Relaxed structures: Cr2FeCoO6

Biaxial strain was applied to Cr2FeCoO6 in the (11-20) plane. Positive strain is tensile. The atoms and the rest of the lattice relaxed, so that the only stress is the imposed one.

Cr2FeCoO6 (R3), -1% biaxial strain in the (11-20) plane, spin-polarized, relaxed in PBEsol:
10
Lattice="-3.8577 2.6102 2.4741 -0.5666 5.2194 0.0014 -3.8557 2.6091 -2.4698" pbc="T T T"
O -3.364 4.371 -1.692
O -5.89 5.252 -0.981
O -3.651 7.018 -0.7
Co -1.261 1.59 0.001
Cr -2.878 3.637 0.001
Cr -5.411 6.815 0.003
Fe -7.064 8.907 0.012
O -4.597 3.408 0.777
O -2.333 5.195 0.933
O -4.951 6 1.675

Cr2FeCoO6 (R3), -0.5% biaxial strain in the (11-20) plane, spin-polarized, relaxed in PBEsol:
10
Lattice="-3.8767 2.6232 2.4619 -0.5694 5.2457 0.001 -3.8757 2.6224 -2.4594" pbc="T T T"
O -3.379 4.397 -1.686
O -5.919 5.281 -0.972
O -3.673 7.058 -0.697
Co -1.267 1.597 0
Cr -2.893 3.652 0.001
Cr -5.437 6.851 0.002
Fe -7.099 8.951 0.006
O -4.618 3.421 0.769
O -2.346 5.219 0.926
O -4.978 6.03 1.668

Cr2FeCoO6 (R3), +0.5% biaxial strain in the (11-20) plane, spin-polarized, relaxed in PBEsol:
10
Lattice="-3.9149 2.6488 2.4363 -0.5751 5.2985 -0.0008 -3.9153 2.6495 -2.4376" pbc="T T T"
O -3.405 4.451 -1.672
O -5.978 5.34 -0.955
O -3.72 7.138 -0.696
Co -1.279 1.611 0
Cr -2.923 3.68 -0.001
Cr -5.489 6.923 -0.001
Fe -7.167 9.037 -0.005
O -4.66 3.447 0.752
O -2.375 5.266 0.913
O -5.031 6.091 1.654

Cr2FeCoO6 (R3), +1% biaxial strain in the (11-20) plane, spin-polarized, relaxed in PBEsol:
10
Lattice="-3.934 2.6613 2.4225 -0.578 5.3248 -0.0023 -3.9353 2.6634 -2.4268" pbc="T T T"
O -3.418 4.477 -1.664
O -6.008 5.37 -0.946
O -3.744 7.179 -0.696
Co -1.286 1.619 -0.001
Cr -2.937 3.694 -0.002
Cr -5.516 6.96 -0.004
Fe -7.2 9.079 -0.013
O -4.681 3.461 0.743
O -2.39 5.288 0.905
O -5.057 6.121 1.645

Cr2FeCoO6 (R3), +1% biaxial strain in the (11-20) plane, other dimensions held, spin-polarized, relaxed in PBEsol:
10
Lattice="-3.9346 2.6624 2.4491 -0.578 5.3248 0 -3.9346 2.6624 -2.4491" pbc="T T T"
O -3.414 4.475 -1.677
O -6.01 5.37 -0.958
O -3.741 7.177 -0.698
Co -1.282 1.616 0
Cr -2.935 3.695 0
Cr -5.517 6.959 0
Fe -7.204 9.084 -0.003
O -4.684 3.462 0.749
O -2.39 5.286 0.924
O -5.058 6.125 1.662
